Relaxed structures: NbPd5Ag2

In NbPd5Ag2, one Pd atom in 20 (next to 4 Ag, 2 Nb and 6 Pd) was replaced by In, Pt or Au. All runs used one cell of 32 atoms, in which the atoms and the lattice relaxed.

NbPd5Ag2 (I4/mmm), relaxed in r2SCAN:
{"group": "I4/mmm", "cell": {"a": 4.0, "c": 15.684}, "sites": [["Ag", "4e", 0, 0, 0.2528], ["Nb", "2a", 0, 0, 0], ["Pd", "2b", 0, 0, 0.5], ["Pd", "8g", 0, 0.5, 0.1188]]}

NbPd5Ag2 (started in I4/mmm), relaxed in PBEsol (doubtful: it relaxed to a cell whose proportions differ from the given one's by over 8%):
{"group": "C2/m", "cell": {"a": 5.61, "b": 5.61, "c": 8.26, "beta": 109.84}, "sites": [["Ag", "4i", 0.2476, 0.5, 0.4952], ["Nb", "2a", 0, 0, 0], ["Pd", "2b", 0, 0.5, 0], ["Pd", "8j", 0.1306, 0.25, 0.761]]}

NbPd5Ag2 (started in I4/mmm), relaxed in r2SCAN+D3(BJ)-ATM:
{"group": "Fmmm", "cell": {"a": 5.639, "b": 5.64, "c": 15.625}, "sites": [["Ag", "8i", 0, 0, 0.2527], ["Nb", "4a", 0, 0, 0], ["Pd", "4b", 0, 0, 0.5], ["Pd", "16j", 0.25, 0.25, 0.1191]]}

In substituting for Pd (next to 4 Ag, 2 Nb and 6 Pd) in NbPd5Ag2 (I4/mmm), 1 in 20, relaxed in r2SCAN:
32
Lattice="-0.0002 8.0139 0.0019 7.9153 -0.0002 0.0009 -1.9797 -2.0053 -8.0158" pbc="T T T"
Nb 1.978 -1.988 -8.004
Pd -0.059 0 -8.012
Nb 1.973 1.984 -8.005
Pd 1.98 -0.001 -6.138
Pd -0.032 2.009 -6.117
Pd 3.988 2.008 -6.126
Pd 1.981 4.003 -6.133
Pd 5.932 4.004 -6.139
Pd -0.034 6.001 -6.118
Pd 3.988 6.001 -6.122
In 5.934 -0.002 -5.957
Ag -0.01 4.002 -4.079
Ag 3.964 4.002 -4.075
Ag 0.067 0.005 -4.016
Ag 3.891 0.003 -4.014
Ag 1.987 2.034 -3.958
Ag 1.989 5.979 -3.966
Ag 5.924 2.017 -3.898
Ag 5.922 5.995 -3.903
Pd 1.999 0.008 -1.887
Pd 5.919 0.007 -1.896
Pd 0.006 2.012 -1.912
Pd 3.953 2.01 -1.853
Pd 1.998 3.999 -1.898
Pd 5.917 4 -1.888
Pd 0.008 6.002 -1.939
Pd 3.952 6.003 -1.884
Nb 0.004 4.107 -0.114
Nb 0.001 7.913 -0.117
Pd 5.996 2 -0.005
Pd 1.985 6.008 -0.004
Pd 5.931 6.013 -0.015

In substituting for Pd (next to 4 Ag, 2 Nb and 6 Pd) in NbPd5Ag2 (I4/mmm), 1 in 20, relaxed in PBEsol (doubtful: it relaxed to a cell whose proportions differ from the given one's by over 8%):
32
Lattice="-0.0002 7.9499 0.0016 7.8627 -0.0002 0.0005 -1.9661 -1.989 -7.9232" pbc="T T T"
Nb 1.965 -1.972 -7.913
Nb 1.96 1.969 -7.912
Pd 1.967 -0.001 -6.053
Pd 1.968 3.972 -6.05
Pd 5.893 3.973 -6.054
Pd -0.026 1.994 -6.034
Pd 3.956 1.994 -6.044
Pd -0.028 5.952 -6.036
Pd 3.956 5.952 -6.04
In 5.895 -0.002 -5.882
Ag 0.06 0.005 -3.97
Ag 3.872 0.002 -3.969
Ag -0.007 3.97 -4.025
Ag 3.935 3.971 -4.022
Ag 1.974 2.013 -3.916
Ag 5.887 2.006 -3.86
Ag 1.975 5.936 -3.923
Ag 5.884 5.942 -3.864
Pd 1.984 0.007 -1.878
Pd 5.881 0.006 -1.888
Pd 0.006 1.995 -1.895
Pd 3.926 1.994 -1.851
Pd 1.983 3.968 -1.889
Pd 5.88 3.969 -1.876
Pd 0.008 5.955 -1.924
Pd 3.925 5.954 -1.875
Nb 0.004 4.071 -0.107
Nb 0 7.854 -0.112
Pd 1.919 1.989 -0.001
Pd 5.945 1.983 -0.01
Pd 1.971 5.961 -0.004
Pd 5.892 5.966 -0.015

In substituting for Pd (next to 4 Ag, 2 Nb and 6 Pd) in NbPd5Ag2 (I4/mmm), 1 in 20, relaxed in r2SCAN+D3(BJ)-ATM:
32
Lattice="-0.0004 7.9896 0.0001 7.8934 -0.0004 0.0008 -1.974 -1.9974 -7.9795" pbc="T T T"
Nb 1.973 -1.981 -7.97
Pd -0.057 0.002 -7.976
Nb 1.968 1.981 -7.97
Pd 1.975 0 -6.106
Pd -0.031 2.004 -6.084
Pd 3.976 2.003 -6.093
Pd 1.975 3.994 -6.101
Pd 5.916 3.994 -6.106
Pd -0.033 5.985 -6.085
Pd 3.976 5.986 -6.09
In 5.918 0 -5.929
Ag -0.008 3.99 -4.056
Ag 3.952 3.991 -4.053
Ag 0.065 0.006 -3.997
Ag 3.883 0.004 -3.995
Ag 1.983 5.964 -3.953
Ag 1.982 2.026 -3.945
Ag 5.908 2.012 -3.884
Ag 5.906 5.976 -3.891
Pd 1.993 0.007 -1.883
Pd 5.902 0.006 -1.894
Pd 0.006 2.006 -1.908
Pd 3.941 2.004 -1.852
Pd 1.992 3.988 -1.897
Pd 5.901 3.989 -1.887
Pd 0.008 5.984 -1.936
Pd 3.94 5.985 -1.882
Nb 0.004 4.093 -0.113
Nb 0 7.891 -0.116
Pd 5.977 1.994 -0.007
Pd 1.979 5.99 -0.004
Pd 5.915 5.995 -0.015

Pt substituting for Pd (next to 4 Ag, 2 Nb and 6 Pd) in NbPd5Ag2 (I4/mmm), 1 in 20, relaxed in r2SCAN:
32
Lattice="0 7.9914 -0.0002 8.0133 0 -0.0004 -2.003 -1.9977 -7.8457" pbc="T T T"
Nb 6.011 -1.985 -7.834
Nb 6.009 1.986 -7.835
Pd 4.007 3.994 -7.845
Pd 2.003 0 -5.971
Pt 6.011 0 -6.022
Pd 0.006 1.998 -5.981
Pd 4.002 1.998 -5.977
Pd 2.003 3.996 -5.981
Pd 6.011 3.996 -5.987
Pd 0.006 5.994 -5.979
Pd 4.002 5.994 -5.98
Ag -0.004 0 -3.964
Ag 4.011 0 -3.965
Ag 0 3.996 -3.965
Ag 4.008 3.996 -3.966
Ag 2.002 1.998 -3.877
Ag 6.011 1.997 -3.878
Ag 2.003 5.993 -3.878
Ag 6.01 5.994 -3.879
Pd 2.001 -0.003 -1.868
Pd 6.012 -0.003 -1.859
Pd -0.001 1.998 -1.865
Pd 4.007 1.998 -1.869
Pd 2.001 3.998 -1.863
Pd 6.012 3.998 -1.866
Pd -0.001 5.993 -1.865
Pd 4.007 5.993 -1.862
Pd 2.027 1.996 -0.004
Pd 5.986 2 -0.003
Nb 4.008 3.999 -0.004
Pd 2.003 5.996 -0.001
Nb 4.006 7.988 -0.003

Pt substituting for Pd (next to 4 Ag, 2 Nb and 6 Pd) in NbPd5Ag2 (I4/mmm), 1 in 20, relaxed in PBEsol (doubtful: it relaxed to a cell whose proportions differ from the given one's by over 8%):
32
Lattice="-0.0001 7.9282 -0.0007 7.946 -0.0001 -0.0007 -1.9858 -1.9813 -7.7704" pbc="T T T"
Nb 5.961 -1.973 -7.763
Nb 5.959 1.974 -7.764
Pd 3.974 3.963 -7.77
Pd 1.987 0.001 -5.906
Pt 5.961 0.001 -5.944
Pd 0.005 1.983 -5.913
Pd 3.97 1.983 -5.91
Pd 1.987 3.965 -5.914
Pd 5.961 3.965 -5.918
Pd 0.005 5.947 -5.911
Pd 3.969 5.947 -5.913
Ag -0.002 0 -3.92
Ag 3.976 0 -3.921
Ag 0 3.965 -3.922
Ag 3.974 3.965 -3.923
Ag 1.986 1.983 -3.847
Ag 5.96 1.982 -3.847
Ag 1.987 5.945 -3.848
Ag 5.959 5.946 -3.848
Pd 1.985 -0.002 -1.861
Pd 5.961 -0.003 -1.853
Pd 0 1.982 -1.859
Pd 3.973 1.982 -1.86
Pd 1.985 3.966 -1.857
Pd 5.961 3.966 -1.859
Pd -0.001 5.946 -1.86
Pd 3.973 5.946 -1.856
Pd 2.004 1.98 -0.003
Pd 5.942 1.984 -0.002
Nb 3.974 3.967 -0.003
Pd 1.986 5.948 -0.002
Nb 3.972 7.925 -0.002

Pt substituting for Pd (next to 4 Ag, 2 Nb and 6 Pd) in NbPd5Ag2 (I4/mmm), 1 in 20, relaxed in r2SCAN+D3(BJ)-ATM:
32
Lattice="0.0004 7.969 0.0001 7.992 0.0004 0 -1.9981 -1.9925 -7.8121" pbc="T T T"
Nb 5.995 -1.98 -7.801
Nb 5.993 1.981 -7.802
Pd 3.996 3.983 -7.811
Pt 5.995 0 -5.989
Pd 0.006 1.993 -5.951
Pd 1.998 3.985 -5.951
Pd 5.995 3.985 -5.956
Pd 1.997 0 -5.941
Pd 3.991 1.993 -5.947
Pd 0.006 5.976 -5.948
Pd 3.991 5.976 -5.949
Ag -0.004 0 -3.945
Ag 4 0 -3.945
Ag 1.997 1.993 -3.862
Ag 5.995 1.992 -3.863
Ag 0 3.985 -3.946
Ag 3.997 3.985 -3.946
Ag 1.998 5.976 -3.863
Ag 5.994 5.977 -3.864
Pd 1.995 -0.003 -1.865
Pd 5.996 -0.003 -1.855
Pd -0.001 1.993 -1.861
Pd 3.997 1.993 -1.865
Pd 1.996 3.987 -1.86
Pd 5.996 3.987 -1.862
Pd -0.001 5.976 -1.862
Pd 3.997 5.976 -1.858
Pd 2.021 1.991 -0.004
Pd 5.971 1.995 -0.002
Nb 3.997 3.988 -0.003
Pd 1.998 5.979 -0.001
Nb 3.995 7.966 -0.002

Au substituting for Pd (next to 4 Ag, 2 Nb and 6 Pd) in NbPd5Ag2 (I4/mmm), 1 in 20, relaxed in r2SCAN:
32
Lattice="-0.0007 8.0055 -0.001 7.9735 -0.0007 -0.0004 -1.9928 -2.0002 -7.9083" pbc="T T T"
Nb 1.993 1.994 -7.906
Pd 1.994 0.001 -6.041
Au 5.98 0.001 -5.969
Pd 0.001 2.01 -6.036
Pd 3.987 2.01 -6.037
Pd 1.994 4.004 -6.047
Pd 5.98 4.003 -6.036
Pd 0.001 5.998 -6.035
Pd 3.987 5.998 -6.038
Ag 0.025 0.004 -3.984
Ag 3.962 0.001 -3.983
Ag 0.001 4 -4.009
Ag 3.986 4.002 -4.008
Ag 1.996 2.01 -3.908
Ag 5.977 2.012 -3.882
Ag 1.998 5.996 -3.911
Ag 5.975 5.993 -3.888
Pd 1.999 0.001 -1.875
Pd 5.974 0 -1.874
Pd 0.002 2.004 -1.873
Pd 3.984 2.004 -1.864
Pd 1.998 4.001 -1.877
Pd 5.974 4.001 -1.874
Pd 0.002 6.001 -1.893
Pd 3.984 6.001 -1.868
Nb 3.986 0.008 0
Pd 1.986 2.002 -0.005
Pd 5.987 2 -0.007
Nb 0 4.05 -0.045
Pd 1.987 6.004 -0.003
Pd 5.985 6.004 -0.005
Nb 0 7.957 -0.047

Au substituting for Pd (next to 4 Ag, 2 Nb and 6 Pd) in NbPd5Ag2 (I4/mmm), 1 in 20, relaxed in PBEsol (doubtful: it relaxed to a cell whose proportions differ from the given one's by over 8%):
32
Lattice="-0.0005 7.9423 -0.0018 7.9124 -0.0005 -0.0015 -1.9765 -1.9837 -7.8239" pbc="T T T"
Nb 1.979 1.98 -7.823
Pd 1.98 0.001 -5.964
Pd 0.002 1.995 -5.96
Pd 3.957 1.995 -5.962
Pd 1.98 3.973 -5.97
Pd 5.936 3.973 -5.961
Pd 0.002 5.951 -5.96
Pd 3.956 5.951 -5.963
Au 5.936 0.002 -5.902
Ag 0.002 3.969 -3.96
Ag 3.955 3.971 -3.96
Ag 0.023 0.004 -3.938
Ag 3.935 0.001 -3.938
Ag 1.981 1.993 -3.872
Ag 5.93 5.945 -3.855
Ag 1.982 5.95 -3.876
Ag 5.932 1.997 -3.85
Pd 1.983 0.001 -1.866
Pd 5.93 0 -1.868
Pd 0.002 1.988 -1.864
Pd 3.953 1.988 -1.859
Pd 1.983 3.969 -1.87
Pd 5.929 3.97 -1.866
Pd 0.002 5.954 -1.883
Pd 3.954 5.954 -1.862
Nb 3.956 0.007 -0.001
Pd 1.973 1.986 -0.007
Pd 5.939 1.984 -0.01
Nb 0 4.015 -0.042
Pd 1.974 5.956 -0.004
Pd 5.938 5.957 -0.006
Nb 0 7.898 -0.044

Au substituting for Pd (next to 4 Ag, 2 Nb and 6 Pd) in NbPd5Ag2 (I4/mmm), 1 in 20, relaxed in r2SCAN+D3(BJ)-ATM:
32
Lattice="-0.0001 7.9826 -0.0004 7.9511 -0.0001 -0.0003 -1.9874 -1.9952 -7.8739" pbc="T T T"
Nb 1.987 1.989 -7.872
Pd 1.988 0 -6.009
Pd 0.001 2.003 -6.004
Pd 3.976 2.003 -6.005
Pd 1.988 3.992 -6.014
Pd 5.964 3.992 -6.004
Pd 0.001 5.98 -6.003
Pd 3.975 5.98 -6.005
Au 5.964 0 -5.939
Ag 0.025 0.003 -3.964
Ag 3.952 0.001 -3.963
Ag 0.001 3.989 -3.988
Ag 3.975 3.991 -3.987
Ag 1.991 2.004 -3.894
Ag 5.96 2.007 -3.869
Ag 1.992 5.979 -3.897
Ag 5.959 5.976 -3.873
Pd 1.993 0.002 -1.872
Pd 5.958 0.001 -1.871
Pd 0.002 1.999 -1.87
Pd 3.973 1.998 -1.861
Pd 1.993 3.989 -1.874
Pd 5.958 3.99 -1.87
Pd 0.002 5.983 -1.888
Pd 3.973 5.984 -1.865
Nb 3.975 0.007 0
Pd 1.981 1.996 -0.005
Pd 5.971 1.995 -0.007
Nb 0.001 4.037 -0.044
Pd 1.983 5.987 -0.003
Pd 5.968 5.987 -0.004
Nb 0 7.937 -0.046
